Relaxed structures: Y2Si2O7

The amount of Ru in Y2Si2O7 was varied, by putting it in place of one Si atom in cells of 55, 33 and 22 atoms. In each cell the atoms and the lattice relaxed.

Ru substituting for Si in Y2Si2O7 (C2/m), 10% Ru, relaxed in HSE06:
55
Lattice="0 9.0261 0 -7.7994 0 4.7023 1.4978 -4.513 9.3816" pbc="T T T"
Si -2.326 4.513 1.936
O -0.439 0 2.229
O -3.888 4.513 2.411
Si -1.955 0 2.713
O -1.486 4.513 3.325
O -4.941 0 3.391
O -2.31 1.324 3.64
O -5.797 3.174 3.629
O -5.797 5.853 3.629
O -2.31 7.702 3.64
Y -4.331 1.8 4.6
Y -4.331 7.226 4.6
Y -0.937 2.775 4.661
Y -0.937 6.251 4.661
O -6.299 1.584 5.656
O -2.963 3.176 5.712
O -2.963 5.85 5.712
O -6.299 7.442 5.656
O 0.388 -1.352 5.774
O 0.388 1.352 5.774
O -0.409 4.513 6.027
O -7.284 4.513 6.058
O -4.121 0 6.172
Ru -6.288 0 6.564
Si 0.032 0 6.616
Si -3.275 4.513 6.604
O -1.592 0 6.894
O -4.86 4.513 6.979
Si -6.423 4.513 7.443
Si 0.391 4.513 7.439
Si -3.113 0 7.501
O 0.81 0 8.043
O -2.485 4.513 8.025
O 0.094 -3.177 8.332
O -5.88 0 8.335
O 0.094 3.177 8.332
O -3.334 -1.349 8.386
O -3.334 1.349 8.386
O -6.695 3.179 8.358
O -6.695 5.847 8.358
Y -1.924 -2.799 9.388
Y 1.446 -1.715 9.369
Y 1.446 1.715 9.369
Y -1.924 2.799 9.388
Y -5.349 -1.769 9.511
Y -5.349 1.769 9.511
O -0.566 -1.338 10.421
O -0.566 1.338 10.421
O -3.919 -3.176 10.48
O -3.919 3.176 10.48
O -1.393 4.513 10.743
O -4.796 0 10.768
Si -4.232 4.513 11.359
O -5.823 4.513 11.731
Si -3.976 0 12.153

Ru substituting for Si in Y2Si2O7 (C2/m), 10% Ru, relaxed in PBEsol:
55
Lattice="0 8.9844 0 -7.784 0 4.6875 1.5115 -4.4922 9.3799" pbc="T T T"
Si -2.311 4.492 1.943
O -0.435 0 2.141
O -3.877 4.492 2.434
Si -1.944 0 2.689
O -1.459 4.492 3.335
O -4.919 0 3.394
O -2.292 1.327 3.63
O -5.805 3.142 3.621
O -5.805 5.843 3.621
O -2.292 7.658 3.63
Y -4.315 1.799 4.588
Y -4.315 7.186 4.588
Y -0.923 2.754 4.661
Y -0.923 6.23 4.661
O -6.267 1.606 5.659
O -2.937 3.146 5.703
O -2.937 5.838 5.703
O -6.267 7.379 5.659
O 0.415 -1.361 5.779
O 0.415 1.361 5.779
O -7.289 4.492 6.035
O -0.413 4.492 6.015
O -4.1 0 6.148
Ru -6.253 0 6.544
Si 0.063 0 6.624
Si -3.251 4.492 6.595
O -1.57 0 6.89
O -4.848 4.492 6.952
Si -6.418 4.492 7.423
Si 0.387 4.492 7.436
Si -3.1 0 7.49
O -2.465 4.492 8.028
O 0.842 0 8.059
O 0.088 -3.149 8.33
O -5.891 0 8.331
O 0.088 3.149 8.33
O -6.682 3.152 8.345
O -6.682 5.833 8.345
O -3.331 -1.356 8.378
O -3.331 1.356 8.378
Y -1.912 -2.779 9.382
Y 1.453 -1.721 9.374
Y 1.453 1.721 9.374
Y -1.912 2.779 9.382
Y -5.328 -1.767 9.491
Y -5.328 1.767 9.491
O -0.548 -1.344 10.418
O -0.548 1.344 10.418
O -3.893 -3.147 10.47
O -3.893 3.147 10.47
O -4.78 0 10.744
O -1.4 4.492 10.729
Si -4.202 4.492 11.352
O -5.8 4.492 11.725
Si -3.968 0 12.144

Ru substituting for Si in Y2Si2O7 (C2/m), 10% Ru, relaxed in r2SCAN:
55
Lattice="0 9.0094 0 -7.8182 0 4.6858 1.5208 -4.5047 9.381" pbc="T T T"
Si -2.337 4.505 1.946
O -0.445 0 2.164
O -3.899 4.505 2.432
Si -1.954 0 2.689
O -1.486 4.505 3.328
O -4.957 0 3.388
O -2.302 1.322 3.623
O -5.827 3.162 3.611
O -5.827 5.847 3.611
O -2.302 7.687 3.623
Y -4.331 1.808 4.582
Y -4.331 7.201 4.582
Y -0.925 2.762 4.658
Y -0.925 6.248 4.658
O -6.291 1.606 5.657
O -2.952 3.166 5.709
O -2.952 5.843 5.709
O -6.291 7.404 5.657
O 0.41 -1.354 5.788
O 0.41 1.354 5.788
O -7.302 4.505 6.041
O -0.392 4.505 6.02
O -4.103 0 6.15
Ru -6.288 0 6.548
Si 0.052 0 6.628
Si -3.275 4.505 6.597
O -1.575 0 6.896
O -4.866 4.505 6.952
Si -6.431 4.505 7.419
Si 0.406 4.505 7.432
Si -3.106 0 7.482
O -2.49 4.505 8.02
O 0.829 0 8.056
O 0.1 -3.169 8.323
O -5.925 0 8.337
O -6.703 3.171 8.336
O 0.1 3.169 8.323
O -6.703 5.838 8.336
O -3.342 -1.348 8.368
O -3.342 1.348 8.368
Y -1.918 -2.785 9.377
Y 1.463 -1.725 9.378
Y 1.463 1.725 9.378
Y -1.918 2.785 9.377
Y -5.35 -1.774 9.498
Y -5.35 1.774 9.498
O -0.556 -1.337 10.427
O -0.556 1.337 10.427
O -3.909 -3.167 10.477
O -3.909 3.167 10.477
O -4.781 0 10.747
O -1.387 4.505 10.732
Si -4.226 4.505 11.355
O -5.821 4.505 11.721
Si -3.976 0 12.141

Ru substituting for Si in Y2Si2O7 (C2/m), 16.7% Ru, relaxed in HSE06:
33
Lattice="5.8623 0.0017 4.7207 4.3679 -4.5294 -4.7356 4.3691 4.5288 -4.7338" pbc="T T T"
Ru 10.237 -0.004 -7.582
O 8.311 -0.09 -7.069
Si 6.76 -0.011 -6.708
O 6.34 -1.331 -5.819
O 10.683 0.007 -5.823
O 6.389 1.328 -5.826
Y 7.78 -2.693 -4.858
Y 7.79 2.718 -4.851
O 5.827 -2.946 -3.758
O 5.849 2.938 -3.757
O 9.138 -1.345 -3.662
O 9.142 1.364 -3.663
O 11.734 0.008 -3.355
O 4.856 0.008 -3.334
Si 8.841 0.01 -2.795
O 7.267 0.012 -2.411
Si 5.715 0.01 -1.952
O 9.631 0.013 -1.375
O 2.715 0.01 -1.327
O 8.83 -3.171 -1.035
O 5.443 -1.322 -1.035
O 5.439 1.336 -1.028
O 8.834 3.19 -1.039
Y 10.188 -1.687 -0.031
Y 10.196 1.707 -0.031
Y 6.818 -2.764 0.116
Y 6.817 2.778 0.118
O 8.191 -1.322 1.084
O 8.197 1.34 1.079
O 3.657 0.017 1.472
Si 7.83 0.011 1.951
O 6.194 0.016 2.186
Si 4.667 0.012 2.803

Ru substituting for Si in Y2Si2O7 (C2/m), 16.7% Ru, relaxed in PBEsol:
33
Lattice="5.8643 0.0068 4.7237 4.3578 -4.5151 -4.7292 4.3574 4.5005 -4.7156" pbc="T T T"
Ru 10.214 -0.037 -7.553
O 8.307 -0.314 -7.003
Si 6.745 -0.048 -6.691
O 6.261 -1.356 -5.801
O 10.651 0.008 -5.787
O 6.421 1.315 -5.814
Y 7.766 -2.652 -4.868
Y 7.782 2.717 -4.811
O 5.811 -2.94 -3.744
O 5.85 2.875 -3.724
O 9.139 -1.353 -3.644
O 9.146 1.378 -3.64
O 11.734 0.013 -3.35
O 4.829 0.012 -3.334
Si 8.842 0.012 -2.778
O 7.256 0.012 -2.414
Si 5.699 0.016 -1.949
O 2.718 0.021 -1.307
O 9.631 0.02 -1.348
O 8.803 -3.133 -1.021
O 5.43 -1.326 -1.032
O 5.434 1.342 -1.011
O 8.812 3.172 -1.03
Y 10.164 -1.684 -0.006
Y 10.187 1.714 -0.021
Y 6.811 -2.733 0.112
Y 6.812 2.762 0.127
O 8.186 -1.322 1.102
O 8.211 1.355 1.083
O 3.648 0.052 1.456
Si 7.835 0.026 1.965
O 6.19 0.046 2.183
Si 4.654 0.036 2.799

Ru substituting for Si in Y2Si2O7 (C2/m), 16.7% Ru, relaxed in r2SCAN:
33
Lattice="5.8917 0.005 4.7264 4.3779 -4.528 -4.7298 4.3758 4.5132 -4.7176" pbc="T T T"
Ru 10.253 -0.037 -7.552
O 8.331 -0.311 -6.998
Si 6.774 -0.053 -6.693
O 6.286 -1.354 -5.812
O 10.687 0.004 -5.783
O 6.451 1.305 -5.823
Y 7.801 -2.658 -4.873
Y 7.823 2.718 -4.823
O 5.836 -2.948 -3.74
O 5.886 2.888 -3.729
O 9.172 -1.345 -3.635
O 9.184 1.369 -3.635
O 4.868 0.013 -3.328
O 11.803 0.01 -3.346
Si 8.87 0.013 -2.774
O 7.29 0.018 -2.411
Si 5.736 0.017 -1.952
O 9.658 0.022 -1.353
O 2.713 0.02 -1.312
O 8.848 -3.156 -1.03
O 5.465 -1.32 -1.039
O 5.461 1.335 -1.018
O 8.856 3.191 -1.038
Y 10.21 -1.69 -0.007
Y 10.234 1.719 -0.017
Y 6.845 -2.743 0.118
Y 6.841 2.765 0.135
O 8.219 -1.316 1.111
O 8.244 1.346 1.094
O 3.68 0.047 1.461
Si 7.86 0.024 1.97
O 6.22 0.044 2.186
Si 4.686 0.033 2.792

Ru substituting for Si in Y2Si2O7 (C2/m), 25% Ru, relaxed in HSE06:
22
Lattice="-6.7941 0 0.0125 2.44 -4.5342 4.7765 2.44 4.5342 4.7765" pbc="T T T"
O -3.193 0 1.492
Ru -5.346 0 1.897
O -0.597 0 2.086
Si -2.064 0 2.747
O 1.085 -3.192 3.745
O -2.347 -1.324 3.681
O 1.749 0 3.678
O -2.347 1.324 3.681
O 1.085 3.192 3.745
Y -0.928 -2.716 4.677
Y -0.928 2.716 4.677
Y 2.417 -1.725 4.853
Y 2.417 1.725 4.853
O -2.848 -2.942 5.788
O -2.848 2.942 5.788
O 0.403 -1.348 5.888
O 0.403 1.348 5.888
O 2.97 0 6.224
Si 0.131 0 6.778
O -1.429 0 7.216
Si 3.802 0 7.62
O 0.949 0 8.193

Ru substituting for Si in Y2Si2O7 (C2/m), 25% Ru, relaxed in PBEsol:
22
Lattice="-6.7879 0 0.0035 2.4442 -4.5093 4.7743 2.4442 4.5093 4.7743" pbc="T T T"
O -3.188 0 1.474
Ru -5.329 0 1.889
O -0.586 0 2.057
Si -2.056 0 2.736
O 1.081 -3.163 3.74
O -2.35 -1.329 3.675
O 1.72 0 3.69
O -2.35 1.329 3.675
O 1.081 3.163 3.74
Y -0.918 -2.694 4.676
Y -0.918 2.694 4.676
Y 2.422 -1.727 4.841
Y 2.422 1.727 4.841
O -2.825 -2.894 5.802
O -2.825 2.894 5.802
O 0.424 -1.359 5.885
O 0.424 1.359 5.885
O 2.956 0 6.205
Si 0.154 0 6.774
O -1.419 0 7.197
Si 3.797 0 7.606
O 0.966 0 8.202

Ru substituting for Si in Y2Si2O7 (C2/m), 25% Ru, relaxed in r2SCAN:
22
Lattice="-6.8278 0 -0.0019 2.4623 -4.5174 4.7809 2.4623 4.5174 4.7809" pbc="T T T"
O -3.193 0 1.472
Ru -5.36 0 1.892
O -0.599 0 2.071
Si -2.072 0 2.729
O 1.095 -3.178 3.737
O -2.365 -1.323 3.665
O 1.731 0 3.701
O -2.365 1.323 3.665
O 1.095 3.178 3.737
Y -0.918 -2.692 4.669
Y -0.918 2.692 4.669
Y 2.439 -1.734 4.858
Y 2.439 1.734 4.858
O -2.831 -2.904 5.803
O -2.831 2.904 5.803
O 0.425 -1.35 5.9
O 0.425 1.35 5.9
O 3 0 6.222
Si 0.145 0 6.787
O -1.422 0 7.207
Si 3.839 0 7.614
O 0.959 0 8.203
